Relaxed structures: Cu2CdSnTe4

In Cu2CdSnTe4, one Te atom in 16 was replaced by N, Si or Ge. All runs used one cell of 32 atoms, in which the atoms and the lattice relaxed.

N substituting for Te in Cu2CdSnTe4 (I-42m), 1 in 16, relaxed in r2SCAN:
32
Lattice="6.1322 -6.1322 0.0302 6.1692 6.1692 0 -6.1211 -0.0481 12.1781" pbc="T T T"
Sn 3.145 3.024 0.097
Cd 6.113 0.056 0.173
Te 1.553 1.474 1.821
Te 4.695 4.616 1.821
Te 4.441 -1.491 1.855
Te 7.66 1.728 1.855
Cu 6.096 -3.048 3.053
Cu 9.218 0.073 3.053
Cu 2.585 -0.387 3.42
Cu 6.557 3.585 3.42
Te 4.683 1.487 4.282
Te 4.628 -4.628 4.428
Te 7.692 -1.523 4.388
N 1.429 -1.429 4.57
Cd 2.765 -2.765 5.73
Sn 0.25 -0.25 5.793
Sn 6.144 0.025 6.109
Cd 3.154 3.015 6.072
Te 1.611 -4.564 7.719
Te -1.39 -1.563 7.714
Te 4.564 -1.611 7.719
Te 1.563 1.39 7.714
Cu -2.999 -0.03 9.01
Cu 0.03 2.999 9.01
Cu 0.072 -3.101 9.157
Cu 3.101 -0.072 9.157
Te 1.612 4.557 10.333
Te -1.484 1.484 10.438
Te 4.661 1.508 10.444
Te 1.575 -1.575 10.603
Sn 3.114 3.055 12.182
Cd 0.083 6.086 12.164

N substituting for Te in Cu2CdSnTe4 (I-42m), 1 in 16, relaxed in PBEsol:
32
Lattice="6.078 -6.078 0.0282 6.0925 6.0925 0 -6.0577 -0.0348 12.0867" pbc="T T T"
Sn 3.11 2.982 0.095
Cd 6.04 0.052 0.179
Te 1.527 1.446 1.835
Te 4.646 4.566 1.835
Te 4.39 -1.46 1.863
Te 7.552 1.702 1.863
Cu 6.032 -3.014 3.016
Cu 9.107 0.061 3.016
Cu 2.589 -0.344 3.424
Cu 6.436 3.503 3.424
Te 4.626 1.466 4.203
Te 7.625 -1.532 4.34
Te 4.573 -4.573 4.378
N 1.427 -1.427 4.507
Cd 2.742 -2.742 5.676
Sn 0.249 -0.249 5.742
Cd 3.124 2.969 6.012
Sn 6.077 0.015 6.061
Te 1.618 -4.499 7.671
Te -1.381 -1.556 7.67
Te 4.499 -1.618 7.671
Te 1.556 1.381 7.67
Cu -2.971 -0.026 8.933
Cu 0.026 2.971 8.933
Cu 0.081 -3.067 9.09
Cu 3.067 -0.081 9.09
Te 1.578 4.515 10.238
Te -1.461 1.461 10.336
Te 4.629 1.463 10.351
Te 1.543 -1.543 10.519
Sn 3.081 3.012 12.087
Cd 0.079 6.013 12.08

N substituting for Te in Cu2CdSnTe4 (I-42m), 1 in 16, relaxed in HSE06:
32
Lattice="6.1574 -6.1574 0.0224 6.186 6.186 0 -6.1497 -0.0363 12.1782" pbc="T T T"
Sn 3.155 3.031 0.091
Cd 6.141 0.045 0.167
Te 4.447 -1.498 1.827
Te 1.571 1.492 1.792
Te 7.684 1.739 1.827
Te 4.694 4.615 1.792
Cu 6.119 -3.061 3.036
Cu 9.246 0.067 3.036
Cu 2.594 -0.381 3.442
Cu 6.567 3.592 3.442
Te 4.704 1.482 4.28
Te 4.654 -4.654 4.432
Te 7.712 -1.526 4.398
N 1.419 -1.419 4.618
Cd 2.763 -2.763 5.744
Sn 0.239 -0.239 5.792
Sn 6.163 0.023 6.094
Cd 3.166 3.02 6.059
Te 1.602 -4.592 7.69
Te -1.391 -1.554 7.684
Te 4.592 -1.602 7.69
Te 1.554 1.391 7.684
Cu -3.012 -0.027 9.009
Cu 0.027 3.012 9.009
Cu 0.067 -3.107 9.145
Cu 3.107 -0.067 9.145
Te 1.618 4.568 10.367
Te -1.504 1.504 10.463
Te 4.655 1.531 10.465
Te 1.585 -1.585 10.62
Sn 3.117 3.069 12.185
Cd 0.072 6.114 12.162

Si substituting for Te in Cu2CdSnTe4 (I-42m), 1 in 16, relaxed in r2SCAN:
32
Lattice="6.2136 -6.2136 -0.027 6.1883 6.1883 0 -6.2274 0.0392 12.3626" pbc="T T T"
Cd 0.01 -0.01 0.038
Sn 3.096 3.092 0.053
Te 4.644 -1.577 1.755
Te 1.571 1.515 1.844
Te 7.766 1.545 1.755
Te 4.673 4.618 1.844
Cu 6.178 -3.149 3.103
Cu 9.337 0.01 3.103
Cu 3.022 -0.134 3.213
Cu 6.322 3.166 3.213
Si 1.532 -1.532 4.245
Te 7.73 -1.541 4.412
Te 4.647 1.541 4.441
Te 4.668 -4.668 4.492
Cd 2.936 -2.936 5.951
Sn 0.168 -0.168 6.01
Sn 6.197 -0.009 6.18
Cd 3.079 3.11 6.226
Te 1.536 -4.583 7.867
Te -1.528 -1.46 7.887
Te 4.583 -1.536 7.867
Te 1.46 1.528 7.887
Cu -0.04 -3.072 9.235
Cu 3.072 0.04 9.235
Cu -3.123 0.061 9.231
Cu -0.061 3.123 9.231
Te 1.549 -1.549 10.59
Te -1.606 1.606 10.622
Te 4.617 1.571 10.615
Te 1.509 4.679 10.576
Cd -0.02 0.02 12.339
Sn 3.056 3.132 12.34

Si substituting for Te in Cu2CdSnTe4 (I-42m), 1 in 16, relaxed in PBEsol:
32
Lattice="6.1514 -6.1514 -0.0233 6.132 6.132 0 -6.1646 0.0326 12.2533" pbc="T T T"
Cd 0.011 -0.011 0.039
Sn 3.056 3.076 0.06
Te 4.62 -1.558 1.761
Te 1.552 1.481 1.849
Te 7.69 1.512 1.761
Te 4.651 4.58 1.849
Cu 6.123 -3.126 3.086
Cu 9.258 0.009 3.086
Cu 3.03 -0.123 3.175
Cu 6.255 3.102 3.175
Si 1.535 -1.535 4.161
Te 7.666 -1.534 4.357
Te 4.59 1.542 4.394
Te 4.609 -4.609 4.461
Cd 2.892 -2.892 5.909
Sn 0.183 -0.183 5.942
Sn 6.139 -0.007 6.13
Cd 3.047 3.085 6.176
Te 1.53 -4.525 7.817
Te 4.525 -1.53 7.817
Te -1.519 -1.449 7.827
Te 1.449 1.519 7.827
Cu -3.092 0.061 9.149
Cu -0.061 3.092 9.149
Cu -0.046 -3.042 9.157
Cu 3.042 0.046 9.157
Te 1.521 -1.521 10.476
Te 4.586 1.546 10.51
Te -1.585 1.585 10.519
Te 1.488 4.644 10.46
Cd -0.022 0.022 12.232
Sn 3.028 3.104 12.234

Si substituting for Te in Cu2CdSnTe4 (I-42m), 1 in 16, relaxed in HSE06:
32
Lattice="6.2364 -6.2364 -0.0508 6.2158 6.2158 0 -6.2763 0.0605 12.3907" pbc="T T T"
Cd 0.014 -0.014 0.041
Sn 3.134 3.082 0.053
Te 4.642 -1.578 1.706
Te 7.794 1.574 1.706
Te 1.582 1.541 1.82
Te 4.674 4.634 1.82
Cu 6.198 -3.136 3.081
Cu 9.351 0.018 3.081
Cu 3.035 -0.122 3.192
Cu 6.338 3.181 3.192
Si 1.493 -1.493 4.267
Te 7.738 -1.522 4.432
Te 4.694 -4.694 4.463
Te 4.663 1.553 4.462
Cd 2.987 -2.987 5.964
Sn 0.147 -0.147 6.058
Sn 6.21 0.006 6.175
Cd 3.084 3.132 6.243
Te 1.503 -4.588 7.839
Te 4.588 -1.503 7.839
Te -1.548 -1.444 7.891
Te 1.444 1.548 7.891
Cu -3.158 0.079 9.247
Cu -0.079 3.158 9.247
Cu -0.06 -3.067 9.254
Cu 3.067 0.06 9.254
Te 1.559 -1.559 10.638
Te 1.5 4.716 10.623
Te -1.636 1.636 10.661
Te 4.605 1.611 10.655
Cd -0.032 0.032 12.344
Sn 3.048 3.168 12.35

Ge substituting for Te in Cu2CdSnTe4 (I-42m), 1 in 16, relaxed in r2SCAN:
32
Lattice="6.218 -6.218 -0.0321 6.1984 6.1984 0 -6.2398 0.0414 12.3855" pbc="T T T"
Cd 0.006 -0.006 0.04
Sn 3.093 3.105 0.048
Te 4.663 -1.582 1.745
Te 7.781 1.536 1.745
Te 1.571 1.524 1.841
Te 4.674 4.627 1.841
Cu 6.187 -3.152 3.111
Cu 9.35 0.011 3.111
Cu 3.083 -0.087 3.167
Cu 6.285 3.116 3.167
Ge 1.556 -1.556 4.217
Te 7.735 -1.536 4.415
Te 4.673 -4.673 4.496
Te 4.645 1.553 4.463
Cd 2.968 -2.968 6.005
Sn 0.169 -0.169 6.036
Sn 6.205 -0.006 6.189
Cd 3.073 3.125 6.249
Te 1.518 -4.588 7.89
Te 4.588 -1.518 7.89
Te -1.545 -1.45 7.908
Te 1.45 1.545 7.908
Cu -0.057 -3.066 9.251
Cu -3.138 0.068 9.26
Cu 3.066 0.057 9.251
Cu -0.068 3.138 9.26
Te 1.543 -1.543 10.594
Te -1.618 1.618 10.645
Te 4.614 1.584 10.635
Te 1.505 4.694 10.604
Cd -0.024 0.024 12.345
Sn 3.055 3.143 12.361

Ge substituting for Te in Cu2CdSnTe4 (I-42m), 1 in 16, relaxed in PBEsol:
32
Lattice="6.1568 -6.1568 -0.027 6.1422 6.1422 0 -6.1761 0.0339 12.2775" pbc="T T T"
Sn 9.21 -3.068 0.026
Cd 0.007 -0.007 0.04
Te 4.641 -1.564 1.752
Te 1.55 1.493 1.846
Te 7.707 1.502 1.752
Te 4.649 4.592 1.846
Cu 6.13 -3.131 3.098
Cu 3.088 -0.074 3.124
Cu 9.273 0.012 3.098
Cu 6.216 3.054 3.124
Ge 1.56 -1.56 4.124
Te 7.672 -1.53 4.362
Te 4.59 1.553 4.422
Te 4.615 -4.615 4.472
Cd 2.919 -2.919 5.967
Sn 0.187 -0.187 5.969
Sn 6.148 -0.006 6.142
Cd 3.041 3.101 6.2
Te 1.515 -4.534 7.845
Te 4.534 -1.515 7.845
Te -1.533 -1.44 7.849
Te 1.44 1.533 7.849
Cu -0.061 -3.039 9.174
Cu -3.104 0.065 9.183
Cu 3.039 0.061 9.174
Cu -0.065 3.104 9.183
Te 1.517 -1.517 10.481
Te -1.595 1.595 10.544
Te 4.586 1.557 10.532
Te 1.485 4.657 10.491
Cd -0.023 0.023 12.239
Sn 3.029 3.113 12.256

Ge substituting for Te in Cu2CdSnTe4 (I-42m), 1 in 16, relaxed in HSE06:
32
Lattice="6.2424 -6.2424 -0.0457 6.2243 6.2243 0 -6.2785 0.0542 12.4167" pbc="T T T"
Cd 0.01 -0.01 0.041
Sn 3.122 3.102 0.044
Te 4.665 -1.59 1.706
Te 7.814 1.559 1.706
Te 1.582 1.552 1.813
Te 4.672 4.643 1.813
Cu 6.208 -3.145 3.103
Cu 3.107 -0.065 3.137
Cu 9.37 0.016 3.103
Cu 6.289 3.118 3.137
Ge 1.536 -1.536 4.233
Te 7.746 -1.521 4.448
Te 4.705 -4.705 4.489
Te 4.663 1.561 4.497
Cd 3.024 -3.024 6.035
Sn 0.16 -0.16 6.083
Sn 6.22 0.005 6.196
Cd 3.077 3.147 6.274
Te 1.496 -4.604 7.877
Te 4.604 -1.496 7.877
Te -1.555 -1.441 7.916
Te 1.441 1.555 7.916
Cu -0.071 -3.068 9.278
Cu -3.164 0.077 9.281
Cu 3.068 0.071 9.278
Cu -0.077 3.164 9.281
Te 1.556 -1.556 10.648
Te -1.641 1.641 10.689
Te 4.612 1.612 10.684
Te 1.507 4.717 10.657
Cd -0.032 0.032 12.361
Sn 3.056 3.168 12.381
